Relaxed structures from a DFT study of Ga on Ge's site in GeTe (R3m)

They can include metastable forms and reference structures, such as a clean host or a free molecule. Learned potentials proposed many of the starting structures, and made any amorphous part.

A periodic cell (GaGe24Te25, charge -1), relaxed in r2SCAN+rVV10:
50
Lattice="0 0 -10.8076 10.4285 6.0209 -3.6025 0 -12.0418 -3.6025" pbc="T T T"
Ge 8.324 -4.826 -14.492
Ge 10.406 -1.255 -14.503
Te 6.275 -6.007 -12.953
Te 4.187 -2.4 -12.96
Te 8.358 -2.402 -12.958
Te 0.021 -9.613 -12.912
Te 2.11 -5.995 -12.946
Te 6.262 1.209 -12.945
Te 8.323 4.798 -12.893
Ge 4.155 -7.242 -10.875
Ge 8.332 -7.227 -10.86
Ge 6.266 -3.637 -10.865
Ge 10.406 -3.619 -10.863
Ge 8.334 -0.011 -10.865
Ge 6.286 3.624 -10.913
Ge 10.409 3.596 -10.887
Ge 2.074 -3.619 -10.838
Ge 4.153 -0.023 -10.828
Te 2.106 -8.42 -9.354
Te 4.202 -4.822 -9.356
Te 8.362 -4.804 -9.351
Te 0.021 -4.811 -9.347
Te 2.116 -1.204 -9.313
Te 6.298 -1.201 -9.34
Te 4.188 2.411 -9.345
Te 8.368 2.413 -9.345
Ge 2.066 -6.033 -7.27
Ge 4.122 -2.409 -7.305
Ge 2.078 1.198 -7.289
Ge 6.24 1.191 -7.267
Ge 10.412 1.228 -7.261
Ge 6.244 -6.056 -7.226
Ge 8.333 -2.428 -7.233
Te 2.103 -3.607 -5.756
Te 0.027 0.008 -5.767
Te 4.196 0.002 -5.754
Te 8.365 0.02 -5.753
Te 0.026 -7.218 -5.75
Te 4.178 -7.229 -5.742
Te 6.278 -3.606 -5.74
Te 6.289 3.628 -5.749
Ge 4.154 -4.83 -3.667
Ge 2.066 -1.219 -3.661
Ge 6.233 -1.22 -3.668
Ge 4.131 2.381 -3.664
Ga 10.421 6.016 -3.74
Ge 2.057 -8.443 -3.623
Ge 8.309 2.41 -3.627
Te 0.02 -2.397 -2.144
Te 2.114 1.215 -2.146

A periodic cell (GaGe24Te25, charge +1), relaxed in r2SCAN+rVV10:
50
Lattice="0 0 -10.8076 10.4285 6.0209 -3.6025 0 -12.0418 -3.6025" pbc="T T T"
Ge 8.301 -4.861 -14.467
Ge 10.389 -1.211 -14.46
Te 0.056 -9.612 -13.017
Te 2.12 -6.023 -12.991
Te 6.272 -6.014 -12.971
Te 8.372 -2.417 -12.958
Te 8.352 4.82 -12.977
Te 4.212 -2.406 -12.947
Te 6.277 1.199 -12.944
Ge 4.152 -7.26 -10.853
Ge 2.054 -3.613 -10.871
Ge 4.178 -0.001 -10.9
Ge 8.322 -0.011 -10.891
Ge 10.367 3.592 -10.863
Ge 6.24 -3.613 -10.848
Ge 6.222 3.588 -10.85
Te 0.022 -4.806 -9.359
Te 2.127 -1.167 -9.419
Te 6.279 -1.177 -9.386
Te 4.199 2.42 -9.353
Te 8.357 2.412 -9.362
Te 2.106 -8.427 -9.319
Te 4.192 -4.793 -9.342
Te 8.406 -4.819 -9.324
Ge 0.002 -9.626 -7.255
Ge 2.062 -6.026 -7.253
Ge 6.194 -6.044 -7.255
Ge 4.142 -2.445 -7.263
Ge 8.325 -2.444 -7.267
Ge 8.327 4.808 -7.277
Ga 10.373 -6.043 -7.201
Ge 2.054 1.185 -7.224
Ge 6.224 1.196 -7.248
Ge 10.422 1.191 -7.245
Te 2.095 -3.586 -5.756
Te 6.277 -3.603 -5.756
Te 0.028 -7.196 -5.74
Te 4.178 -7.213 -5.742
Te 0.009 0.001 -5.736
Te 4.187 0.008 -5.722
Te 8.381 -0.003 -5.739
Te 6.272 3.618 -5.743
Ge 2.091 -8.427 -3.698
Ge 4.151 -4.836 -3.691
Ge 2.09 -1.207 -3.657
Ge 6.242 -1.226 -3.651
Ge 4.151 2.391 -3.679
Ge 8.294 2.362 -3.655
Te 0.03 -2.36 -2.123
Te 2.092 1.202 -2.139

A periodic cell (GaGe24Te25, net moment 1 μB), relaxed in r2SCAN+rVV10:
50
Lattice="0 0 -10.8076 10.4285 6.0209 -3.6025 0 -12.0418 -3.6025" pbc="T T T"
Ge 8.313 -4.845 -14.483
Ge 10.402 -1.237 -14.487
Te 0.042 -9.615 -12.966
Te 2.116 -6.005 -12.964
Te 6.275 -6.008 -12.97
Te 4.202 -2.4 -12.951
Te 8.369 -2.413 -12.966
Te 6.27 1.204 -12.942
Te 8.341 4.812 -12.947
Ge 4.154 -7.254 -10.857
Ge 8.33 -7.231 -10.868
Ge 6.254 -3.624 -10.854
Ge 10.42 -3.616 -10.859
Ge 4.172 -0.009 -10.857
Ge 8.335 -0.012 -10.874
Ge 6.251 3.605 -10.886
Ge 10.389 3.595 -10.881
Ge 2.064 -3.619 -10.848
Te 0.02 -4.814 -9.351
Te 2.126 -1.184 -9.364
Te 6.293 -1.19 -9.358
Te 8.366 2.415 -9.362
Te 2.107 -8.423 -9.337
Te 4.198 -4.806 -9.345
Te 8.384 -4.813 -9.34
Te 4.202 2.423 -9.35
Ge 2.056 -6.024 -7.263
Ge 4.133 -2.424 -7.286
Ge 2.064 1.189 -7.256
Ge 6.23 1.194 -7.252
Ge 10.418 1.205 -7.252
Ge 6.215 -6.052 -7.235
Ge 8.329 -2.438 -7.245
Te 2.097 -3.59 -5.763
Te 0.019 0.006 -5.755
Te 0.027 -7.206 -5.743
Te 4.177 -7.219 -5.74
Te 6.273 -3.603 -5.745
Te 4.192 0.006 -5.737
Te 8.373 0.008 -5.744
Te 6.279 3.622 -5.742
Ge 2.079 -8.433 -3.654
Ge 4.157 -4.824 -3.676
Ge 2.076 -1.21 -3.656
Ge 6.239 -1.233 -3.66
Ge 4.147 2.388 -3.667
Ga 10.405 6.005 -3.669
Ge 8.3 2.381 -3.636
Te 0.023 -2.377 -2.136
Te 2.095 1.206 -2.133

A periodic cell (GaGe24Te25, charge +1), relaxed in r2SCAN+rVV10:
50
Lattice="0 0 -10.8076 10.4285 6.0209 -3.6025 0 -12.0418 -3.6025" pbc="T T T"
Te 8.471 -7.145 -16.718
Ge 6.227 -8.443 -14.463
Ge 8.318 -4.827 -14.47
Ge 10.42 -1.162 -14.44
Te 4.181 -9.622 -12.965
Te 0.032 -9.521 -12.951
Te 2.098 -6.005 -12.989
Te 6.242 -6.025 -12.977
Te 4.175 -2.393 -12.985
Te 8.348 -2.402 -12.979
Te 6.301 1.249 -13.019
Te 10.408 -6.024 -12.941
Ge 4.132 -7.239 -10.88
Ge 8.424 -7.176 -10.944
Ge 2.098 -3.616 -10.904
Ge 6.222 -3.622 -10.893
Ge 4.203 -0.002 -10.895
Ge 8.344 -0.011 -10.882
Ge 10.403 3.601 -10.86
Ge 2.095 -10.831 -10.824
Ge 10.376 -3.622 -10.84
Ga 0.237 0.137 -10.574
Te 0.038 -4.787 -9.357
Te 4.163 -4.808 -9.38
Te 8.284 -4.794 -9.404
Te 6.269 -1.194 -9.386
Te 8.328 2.407 -9.371
Te 2.079 -8.428 -9.346
Te 2.201 -1.228 -9.345
Ge 4.419 -9.488 -7.469
Ge 2.094 -6.017 -7.274
Ge 6.265 -5.962 -7.302
Ge 8.346 -2.391 -7.3
Ge 6.23 1.174 -7.279
Ge 10.403 1.185 -7.292
Ge 4.199 -2.436 -7.234
Te 0.01 -7.223 -5.776
Te 4.226 -7.204 -5.811
Te 2.088 -3.604 -5.771
Te 6.297 -3.591 -5.76
Te 8.344 0.002 -5.775
Te 10.414 3.559 -5.809
Te 4.166 -0.001 -5.744
Te 6.239 3.603 -5.746
Te 1.74 -11.028 -5.525
Ge 2.1 -8.396 -3.688
Ge 4.163 -4.808 -3.682
Ge 6.265 -1.194 -3.675
Ge 8.4 2.389 -3.698
Ge 2.05 -1.235 -3.639

A periodic cell (GaGe49Te50, charge -1), relaxed in r2SCAN+rVV10:
100
Lattice="10.4285 -6.0209 -7.205 0 12.0418 -7.205 10.4285 6.0209 7.205" pbc="T T T"
Ge 10.428 3.559 -10.829
Ge 8.343 7.156 -10.836
Ge 12.517 7.153 -10.837
Te 8.337 2.462 -9.357
Te 12.508 2.463 -9.358
Te 6.249 6.075 -9.353
Te 10.425 6.076 -9.353
Te 14.599 6.076 -9.353
Te 8.342 9.682 -9.362
Te 12.506 9.68 -9.362
Te 10.423 -1.152 -9.344
Te 4.16 9.688 -9.35
Te 16.687 9.687 -9.346
Ge 10.427 1.163 -7.221
Ge 8.343 4.762 -7.23
Ge 12.514 4.763 -7.232
Ge 2.1 8.402 -7.186
Ge 6.267 8.371 -7.217
Ge 10.429 8.392 -7.212
Ge 14.59 8.371 -7.216
Ge 18.761 8.4 -7.186
Ge 4.159 11.963 -7.19
Ge 8.35 11.979 -7.226
Ge 12.513 11.979 -7.228
Ge 16.7 11.964 -7.192
Te 6.255 3.669 -5.75
Te 14.594 3.672 -5.75
Te 10.425 -3.544 -5.739
Te 8.335 0.071 -5.74
Te 12.512 0.071 -5.742
Te 10.425 3.676 -5.749
Te 4.18 7.275 -5.735
Te 8.342 7.273 -5.745
Te 12.505 7.274 -5.744
Te 16.667 7.272 -5.736
Te 2.105 10.882 -5.724
Te 6.27 10.882 -5.737
Te 10.428 10.896 -5.74
Te 14.58 10.879 -5.736
Te 18.75 10.885 -5.728
Ge 10.431 -1.297 -3.663
Ge 4.145 9.594 -3.652
Ge 16.711 9.591 -3.655
Ge 6.258 -1.262 -3.614
Ge 14.602 -1.262 -3.614
Ge 4.162 2.349 -3.623
Ge 16.696 2.348 -3.621
Ge 8.345 2.356 -3.611
Ge 12.515 2.354 -3.612
Ge 2.084 5.963 -3.613
Ge 6.255 5.98 -3.605
Ge 10.43 5.979 -3.598
Ge 14.607 5.978 -3.605
Ge 18.773 5.965 -3.615
Ge 8.334 9.584 -3.604
Ge 12.525 9.586 -3.603
Ge 6.266 13.19 -3.614
Ge 10.431 13.217 -3.613
Ge 14.595 13.189 -3.614
Te 2.086 1.256 -2.139
Te 6.25 1.264 -2.149
Te 10.425 1.26 -2.142
Te 14.598 1.262 -2.15
Te 18.763 1.257 -2.138
Te 4.168 4.871 -2.142
Te 8.338 4.881 -2.133
Te 12.514 4.88 -2.132
Te 16.683 4.872 -2.144
Te 6.249 8.486 -2.14
Te 10.425 8.49 -2.129
Te 14.6 8.487 -2.141
Te 8.341 12.098 -2.14
Te 12.508 12.099 -2.139
Te 10.424 15.705 -2.138
Ge 10.428 3.543 -0.035
Ge 2.076 3.563 -0.001
Ge 6.254 3.553 -0.019
Ge 14.609 3.55 -0.019
Ge 18.784 3.564 0.001
Ge 4.175 7.175 -0.023
Ge 8.342 7.169 -0.022
Ge 12.514 7.169 -0.018
Ge 16.683 7.173 -0.022
Ge 6.26 10.775 -0.02
Ge 10.428 10.784 -0.004
Ge 14.601 10.778 -0.017
Te 4.168 2.461 1.463
Te 8.337 2.457 1.456
Te 12.512 2.456 1.455
Te 16.684 2.46 1.465
Te 6.247 6.077 1.46
Te 10.422 6.073 1.455
Te 14.602 6.073 1.461
Te 8.335 9.689 1.463
Te 12.512 9.691 1.463
Te 10.427 13.306 1.47
Ge 8.351 4.759 3.592
Ge 12.505 4.759 3.59
Ge 10.431 8.364 3.593
Ga 10.43 5.989 7.06

A periodic cell (GaGe49Te50, charge +1), relaxed in r2SCAN+rVV10:
100
Lattice="10.4285 -6.0209 -7.205 0 12.0418 -7.205 10.4285 6.0209 7.205" pbc="T T T"
Ge 10.472 3.579 -10.875
Ge 8.366 7.197 -10.851
Ge 12.549 7.19 -10.832
Te 10.457 -1.14 -9.379
Te 8.362 2.48 -9.394
Te 12.549 2.466 -9.4
Te 6.271 6.075 -9.382
Te 10.435 6.077 -9.369
Te 14.622 6.077 -9.375
Te 4.196 9.712 -9.382
Te 8.359 9.698 -9.375
Te 12.536 9.699 -9.369
Te 16.694 9.685 -9.393
Ge 10.454 1.155 -7.274
Ge 12.56 4.787 -7.271
Ge 6.285 8.384 -7.265
Ge 14.653 8.404 -7.26
Ge 8.428 4.795 -7.235
Ge 10.478 8.394 -7.244
Ge 8.408 11.987 -7.242
Ga 10.681 -5.832 -6.983
Te 18.912 10.97 -5.913
Te 8.362 0.059 -5.797
Te 12.537 0.072 -5.789
Te 10.457 3.674 -5.789
Te 14.623 3.687 -5.796
Te 4.185 7.288 -5.79
Te 8.362 7.272 -5.786
Te 12.557 7.288 -5.787
Te 16.745 7.314 -5.81
Te 6.292 10.89 -5.777
Te 10.46 10.875 -5.783
Te 14.662 10.913 -5.791
Te 10.458 -3.433 -5.747
Te 6.216 3.648 -5.731
Te 2.181 10.881 -5.743
Ge 6.288 -1.241 -3.66
Ge 14.624 -1.248 -3.654
Ge 16.688 2.373 -3.682
Ge 4.406 2.469 -3.739
Ge 2.123 5.971 -3.663
Ge 10.48 6.002 -3.661
Ge 16.694 9.605 -3.651
Ge 6.283 13.197 -3.662
Ge 10.449 13.212 -3.657
Ge 14.634 13.223 -3.65
Ge 10.46 -1.171 -3.587
Ge 8.431 2.392 -3.642
Ge 12.567 2.389 -3.641
Ge 6.33 6.009 -3.633
Ge 14.641 5.997 -3.646
Ge 18.82 6.003 -3.649
Ge 4.252 9.586 -3.629
Ge 8.4 9.605 -3.646
Ge 12.551 9.613 -3.642
Te 6.314 1.291 -2.192
Te 14.616 1.262 -2.173
Te 18.737 1.257 -2.199
Te 4.218 4.871 -2.186
Te 8.393 4.886 -2.181
Te 12.552 4.888 -2.19
Te 16.716 4.882 -2.182
Te 6.314 8.487 -2.154
Te 10.472 8.496 -2.166
Te 14.637 8.493 -2.162
Te 8.363 12.087 -2.186
Te 12.54 12.115 -2.174
Te 10.423 15.66 -2.218
Te 10.478 1.3 -2.143
Te 1.808 1.094 -1.961
Ge 4.254 -0.025 -0.051
Ge 16.718 -0.003 -0.096
Ge 18.772 3.606 -0.066
Ge 16.694 7.168 -0.058
Ge 10.452 10.795 -0.056
Ge 8.423 14.427 -0.086
Ge 12.547 14.405 -0.065
Ge 12.56 -0.033 -0.041
Ge 2.149 3.622 -0.042
Ge 6.298 3.58 -0.035
Ge 10.472 3.584 -0.02
Ge 14.635 3.587 -0.049
Ge 4.211 7.214 -0.042
Ge 8.374 7.192 -0.025
Ge 12.535 7.181 -0.031
Ge 6.308 10.814 -0.043
Ge 14.576 10.791 -0.03
Te 4.213 2.481 1.429
Te 8.375 2.463 1.422
Te 12.543 2.467 1.423
Te 16.705 2.482 1.421
Te 6.279 6.097 1.429
Te 10.454 6.083 1.445
Te 14.615 6.078 1.429
Te 8.368 9.699 1.429
Te 12.495 9.674 1.437
Te 10.46 13.31 1.42
Ge 8.349 4.758 3.531
Ge 12.497 4.757 3.568
Ge 10.398 8.359 3.593

A periodic cell (GaGe49Te50, net moment 1 μB), relaxed in r2SCAN+rVV10:
100
Lattice="10.4285 -6.0209 -7.205 0 12.0418 -7.205 10.4285 6.0209 7.205" pbc="T T T"
Ga 10.424 5.988 -14.361
Ge 10.433 3.568 -10.853
Ge 8.341 7.168 -10.843
Ge 12.522 7.167 -10.844
Te 10.428 -1.145 -9.369
Te 8.336 2.469 -9.379
Te 12.512 2.468 -9.376
Te 6.249 6.07 -9.366
Te 10.424 6.08 -9.371
Te 14.607 6.073 -9.366
Te 4.168 9.686 -9.368
Te 8.338 9.685 -9.365
Te 12.513 9.685 -9.366
Te 16.685 9.686 -9.366
Ge 10.43 1.146 -7.248
Ge 8.345 4.763 -7.249
Ge 12.515 4.763 -7.247
Ge 6.265 8.377 -7.238
Ge 10.43 8.384 -7.228
Ge 14.598 8.378 -7.24
Ge 4.18 11.983 -7.237
Ge 8.348 11.989 -7.235
Ge 12.518 11.989 -7.237
Ge 16.677 11.985 -7.237
Te 10.423 -3.55 -5.779
Te 8.34 0.047 -5.772
Te 12.511 0.046 -5.771
Te 6.255 3.663 -5.773
Te 10.425 3.665 -5.773
Te 14.598 3.666 -5.77
Te 4.166 7.285 -5.77
Te 8.34 7.274 -5.76
Te 12.513 7.277 -5.761
Te 16.685 7.284 -5.769
Te 2.1 10.883 -5.763
Te 6.254 10.891 -5.76
Te 14.597 10.891 -5.76
Te 18.746 10.883 -5.757
Te 10.431 10.899 -5.749
Ge 6.261 -1.262 -3.631
Ge 10.431 -1.251 -3.628
Ge 14.603 -1.261 -3.63
Ge 4.165 2.348 -3.63
Ge 16.697 2.345 -3.624
Ge 8.341 2.357 -3.628
Ge 12.52 2.357 -3.63
Ge 2.088 5.971 -3.636
Ge 6.255 5.966 -3.626
Ge 10.432 5.969 -3.64
Ge 14.605 5.968 -3.626
Ge 18.775 5.97 -3.636
Ge 4.186 9.586 -3.638
Ge 8.35 9.584 -3.63
Ge 12.517 9.583 -3.627
Ge 16.674 9.584 -3.635
Ge 6.267 13.194 -3.634
Ge 10.431 13.218 -3.625
Ge 14.598 13.192 -3.636
Te 6.25 1.259 -2.156
Te 10.427 1.259 -2.161
Te 14.599 1.262 -2.158
Te 4.162 4.867 -2.158
Te 8.339 4.87 -2.166
Te 12.515 4.868 -2.165
Te 16.686 4.863 -2.159
Te 6.257 8.476 -2.151
Te 10.427 8.476 -2.157
Te 8.343 12.1 -2.16
Te 12.508 12.099 -2.16
Te 2.066 1.239 -2.149
Te 18.79 1.236 -2.143
Te 14.595 8.476 -2.149
Te 10.427 15.738 -2.139
Ge 2.092 3.561 -0.033
Ge 6.257 3.562 -0.033
Ge 10.431 3.554 -0.03
Ge 14.606 3.558 -0.033
Ge 18.769 3.564 -0.034
Ge 4.175 7.176 -0.035
Ge 8.346 7.171 -0.024
Ge 12.518 7.17 -0.022
Ge 16.688 7.178 -0.036
Ge 6.264 10.78 -0.03
Ge 10.431 10.778 -0.034
Ge 14.6 10.779 -0.031
Ge 8.348 14.4 -0.027
Ge 12.514 14.403 -0.026
Te 4.173 2.465 1.443
Te 8.338 2.463 1.439
Te 12.513 2.463 1.439
Te 16.68 2.465 1.443
Te 6.252 6.08 1.446
Te 10.425 6.07 1.447
Te 14.602 6.078 1.447
Te 8.346 9.681 1.445
Te 12.505 9.683 1.447
Te 10.426 13.297 1.446
Ge 8.352 4.764 3.574
Ge 12.51 4.764 3.573
Ge 10.43 8.364 3.573

A periodic cell (GaGe49Te50, charge -1), relaxed in r2SCAN+rVV10:
100
Lattice="10.4285 -6.0209 -7.205 0 12.0418 -7.205 10.4285 6.0209 7.205" pbc="T T T"
Ge 10.427 3.611 -10.831
Ge 8.345 7.214 -10.83
Ge 12.511 7.215 -10.831
Te 10.428 -1.207 -9.352
Te 8.345 2.411 -9.358
Te 12.511 2.411 -9.358
Te 6.257 6.024 -9.359
Te 10.429 6.018 -9.364
Te 14.596 6.023 -9.358
Te 4.171 9.634 -9.352
Te 8.341 9.628 -9.365
Te 12.513 9.627 -9.364
Te 16.685 9.635 -9.352
Ge 8.361 -2.402 -7.187
Ge 12.493 -2.402 -7.188
Ge 10.427 1.215 -7.21
Ge 8.339 4.816 -7.214
Ge 12.515 4.815 -7.213
Ge 2.097 8.447 -7.186
Ge 6.263 8.422 -7.208
Ge 10.426 8.427 -7.218
Ge 14.591 8.422 -7.208
Ge 18.756 8.447 -7.187
Ge 4.161 12.02 -7.188
Ge 16.692 12.019 -7.187
Te 6.258 3.618 -5.753
Te 14.597 3.617 -5.752
Te 10.427 10.833 -5.754
Te 10.428 -3.584 -5.735
Te 8.338 0.023 -5.744
Te 12.517 0.023 -5.745
Te 10.427 3.621 -5.747
Te 4.183 7.216 -5.741
Te 8.348 7.224 -5.749
Te 12.507 7.224 -5.75
Te 16.671 7.217 -5.741
Te 2.105 10.829 -5.736
Te 6.274 10.831 -5.745
Te 14.58 10.831 -5.744
Te 18.75 10.827 -5.735
Ge 10.428 -1.249 -3.658
Ge 4.137 9.651 -3.652
Ge 16.717 9.652 -3.651
Ge 6.255 -1.205 -3.611
Ge 14.598 -1.205 -3.611
Ge 4.156 2.4 -3.614
Ge 8.345 2.401 -3.602
Ge 12.508 2.4 -3.603
Ge 16.698 2.4 -3.614
Ge 2.083 6.02 -3.608
Ge 6.247 6.029 -3.604
Ge 10.428 6.026 -3.594
Ge 14.606 6.03 -3.604
Ge 18.77 6.019 -3.607
Ge 8.331 9.639 -3.602
Ge 12.523 9.64 -3.601
Ge 6.256 13.246 -3.608
Ge 14.596 13.245 -3.609
Ge 10.427 13.262 -3.614
Te 10.427 1.199 -2.15
Te 4.17 4.817 -2.15
Te 2.084 1.205 -2.138
Te 6.255 1.206 -2.15
Te 14.599 1.206 -2.149
Te 18.769 1.206 -2.138
Te 8.339 4.819 -2.141
Te 12.517 4.819 -2.141
Te 16.683 4.817 -2.149
Te 6.25 8.434 -2.147
Te 10.428 8.436 -2.14
Te 14.604 8.435 -2.147
Te 8.343 12.045 -2.149
Te 12.51 12.046 -2.149
Te 10.427 15.654 -2.138
Ge 8.348 -0.003 -0.019
Ge 12.504 -0.004 -0.018
Ge 6.254 3.61 -0.006
Ge 10.428 3.598 -0.033
Ge 14.599 3.61 -0.006
Ge 4.177 7.232 -0.016
Ge 8.34 7.224 -0.022
Ge 12.515 7.224 -0.022
Ge 16.677 7.232 -0.015
Ge 6.254 10.832 -0.014
Ge 10.427 10.839 -0.002
Ge 14.6 10.832 -0.015
Te 8.344 2.405 1.45
Te 12.511 2.404 1.45
Te 10.428 6.016 1.441
Te 4.167 2.407 1.46
Te 16.688 2.408 1.461
Te 6.255 6.026 1.452
Te 14.6 6.026 1.454
Te 8.339 9.637 1.457
Te 12.516 9.636 1.458
Te 10.426 13.251 1.463
Ge 8.346 4.819 3.598
Ge 12.508 4.818 3.598
Ge 10.425 8.421 3.596
Ga 10.427 6.021 7.066

A periodic cell (GaGe49Te50, charge +1), relaxed in r2SCAN+rVV10:
100
Lattice="10.4285 -6.0209 -7.205 0 12.0418 -7.205 10.4285 6.0209 7.205" pbc="T T T"
Ga 10.526 6.083 -14.284
Ge 10.458 3.632 -10.851
Ge 8.37 7.236 -10.853
Ge 12.539 7.232 -10.856
Te 10.46 -1.186 -9.394
Te 8.373 2.428 -9.385
Te 12.549 2.424 -9.382
Te 6.29 6.034 -9.383
Te 10.46 6.036 -9.391
Te 14.629 6.034 -9.383
Te 4.2 9.65 -9.389
Te 8.371 9.649 -9.385
Te 12.538 9.647 -9.39
Te 16.715 9.651 -9.394
Ge 10.451 1.213 -7.25
Ge 6.277 8.45 -7.255
Ge 14.653 8.461 -7.263
Ge 6.276 1.215 -7.232
Ge 8.357 4.818 -7.24
Ge 12.543 4.834 -7.247
Ge 10.46 8.442 -7.247
Te 10.465 -3.556 -5.793
Te 8.37 0.003 -5.786
Te 12.541 0.008 -5.786
Te 6.276 3.626 -5.773
Te 10.448 3.616 -5.785
Te 14.631 3.634 -5.781
Te 4.188 7.246 -5.792
Te 8.357 7.238 -5.787
Te 12.557 7.248 -5.794
Te 16.74 7.269 -5.805
Te 2.146 10.84 -5.797
Te 6.276 10.859 -5.787
Te 10.464 10.852 -5.782
Te 14.668 10.867 -5.804
Te 18.829 10.867 -5.829
Ge 10.471 6.044 -3.658
Ge 6.287 -1.192 -3.642
Ge 10.457 -1.167 -3.63
Ge 14.63 -1.189 -3.644
Ge 4.194 2.418 -3.608
Ge 8.386 2.435 -3.641
Ge 12.55 2.434 -3.64
Ge 16.73 2.423 -3.634
Ge 2.118 6.047 -3.645
Ge 6.306 6.037 -3.636
Ge 14.635 6.036 -3.642
Ge 18.808 6.044 -3.644
Ge 4.231 9.638 -3.624
Ge 8.393 9.648 -3.637
Ge 12.552 9.648 -3.642
Ge 16.705 9.643 -3.641
Ge 6.286 13.265 -3.644
Ge 10.46 13.269 -3.639
Ge 14.634 13.264 -3.639
Te 6.279 1.225 -2.176
Te 10.461 1.234 -2.166
Te 14.634 1.225 -2.181
Te 18.842 1.206 -2.169
Te 4.2 4.825 -2.178
Te 8.384 4.84 -2.185
Te 12.551 4.837 -2.187
Te 16.722 4.831 -2.183
Te 6.303 8.44 -2.162
Te 10.474 8.446 -2.182
Te 14.642 8.449 -2.174
Te 8.379 12.062 -2.181
Te 12.543 12.061 -2.182
Te 10.46 15.711 -2.169
Te 2.025 1.168 -2.126
Ge 16.731 0.044 -0.066
Ge 18.787 3.646 -0.053
Ge 12.55 14.446 -0.056
Ge 8.4 14.468 -0.063
Ge 4.232 0.031 -0.047
Ge 8.382 0.015 -0.033
Ge 12.558 0.018 -0.041
Ge 2.142 3.65 -0.044
Ge 6.294 3.631 -0.044
Ge 10.463 3.623 -0.03
Ge 14.636 3.633 -0.042
Ge 4.202 7.249 -0.033
Ge 8.371 7.242 -0.024
Ge 12.546 7.239 -0.031
Ge 14.619 10.847 -0.033
Ge 6.294 10.864 -0.038
Ge 10.462 10.857 -0.036
Te 4.222 2.436 1.426
Te 8.378 2.427 1.423
Te 12.55 2.426 1.42
Te 16.714 2.438 1.42
Te 6.291 6.038 1.421
Te 10.464 6.038 1.422
Te 14.622 6.032 1.426
Te 8.374 9.65 1.424
Te 12.536 9.64 1.427
Te 10.463 13.258 1.42
Ge 12.538 4.825 3.55
Ge 10.455 8.455 3.547
Ge 8.376 4.84 3.552

A periodic cell (GaGe24Te25, charge +1), relaxed in HSE06:
50
Lattice="0 0 -10.8076 10.4285 6.0209 -3.6025 0 -12.0418 -3.6025" pbc="T T T"
Te 8.477 -7.145 -16.728
Ge 6.236 -8.439 -14.455
Ge 8.319 -4.828 -14.46
Ge 10.42 -1.164 -14.429
Ga 0.231 -11.899 -14.174
Te 4.188 -9.616 -12.974
Te 0.033 -9.509 -12.954
Te 2.096 -6.014 -12.991
Te 6.242 -6.021 -12.979
Te 4.174 -2.393 -12.984
Te 8.343 -2.404 -12.987
Te 6.314 1.257 -13.023
Te 10.41 -6.03 -12.948
Ge 4.126 -7.238 -10.871
Ge 2.102 -3.62 -10.897
Ge 6.221 -3.619 -10.89
Ge 4.213 0 -10.885
Ge 8.346 -0.011 -10.878
Ge 10.401 3.598 -10.857
Ge 2.093 -10.829 -10.821
Ge 10.363 -3.626 -10.838
Te 2.076 -8.431 -9.351
Te 6.235 -8.434 -9.354
Te 0.037 -4.783 -9.366
Te 4.168 -4.812 -9.383
Te 8.28 -4.8 -9.423
Te 2.199 -1.227 -9.356
Te 6.269 -1.193 -9.388
Te 8.331 2.402 -9.372
Ge 2.092 -6.017 -7.269
Ge 6.276 -5.954 -7.299
Ge 8.345 -2.394 -7.299
Ge 6.223 1.176 -7.265
Ge 10.407 1.186 -7.285
Ge 8.43 4.868 -7.338
Ge 4.198 -2.435 -7.228
Te 0.007 -7.22 -5.78
Te 4.24 -7.198 -5.819
Te 2.083 -3.604 -5.782
Te 6.3 -3.589 -5.761
Te 4.159 -0.004 -5.752
Te 8.345 -0.006 -5.782
Te 10.411 3.564 -5.817
Ge 4.432 2.558 -3.862
Ge 2.103 -8.391 -3.683
Ge 4.16 -4.802 -3.671
Ge 6.26 -1.193 -3.668
Ge 8.405 2.392 -3.699
Ge 2.044 -1.249 -3.637
Te 1.71 0.987 -1.914

A periodic cell (GaGe24Te25, net moment 1 μB), relaxed in HSE06:
50
Lattice="0 0 -10.8076 10.4285 6.0209 -3.6025 0 -12.0418 -3.6025" pbc="T T T"
Ge 8.313 -4.847 -14.478
Ge 10.402 -1.231 -14.475
Te 0.039 -9.604 -12.975
Te 2.113 -6.008 -12.97
Te 6.272 -6.011 -12.973
Te 4.2 -2.401 -12.956
Te 8.364 -2.416 -12.971
Te 6.268 1.203 -12.953
Te 8.332 4.806 -12.964
Ge 10.423 -3.618 -10.859
Ge 4.175 -0.009 -10.855
Ge 8.334 -0.011 -10.87
Ge 6.247 3.602 -10.874
Ge 10.39 3.597 -10.875
Ge 4.155 -7.247 -10.848
Ge 2.068 -3.62 -10.845
Ge 6.253 -3.627 -10.847
Te 0.021 -4.812 -9.356
Te 4.194 -4.8 -9.351
Te 2.134 -1.192 -9.373
Te 6.287 -1.192 -9.366
Te 4.197 2.421 -9.352
Te 8.363 2.412 -9.37
Te 2.108 -8.422 -9.347
Te 8.393 -4.817 -9.346
Ge 2.061 -6.026 -7.256
Ge 4.139 -2.424 -7.271
Ge 8.332 4.807 -7.26
Ge 6.215 -6.047 -7.233
Ge 8.332 -2.428 -7.242
Ge 2.065 1.189 -7.248
Ge 6.234 1.196 -7.244
Ge 10.416 1.203 -7.244
Te 0.023 -7.207 -5.752
Te 2.093 -3.594 -5.767
Te 6.275 -3.602 -5.752
Te 0.013 0.003 -5.76
Te 4.179 -7.221 -5.748
Te 4.192 0.009 -5.745
Te 8.372 0.005 -5.748
Te 6.279 3.623 -5.749
Ge 4.159 -4.824 -3.665
Ge 2.08 -1.211 -3.655
Ge 6.242 -1.229 -3.653
Ge 4.147 2.389 -3.658
Ge 2.082 -8.429 -3.65
Ge 8.302 2.379 -3.632
Ga 10.407 6.005 -3.642
Te 0.028 -2.368 -2.141
Te 2.088 1.202 -2.142
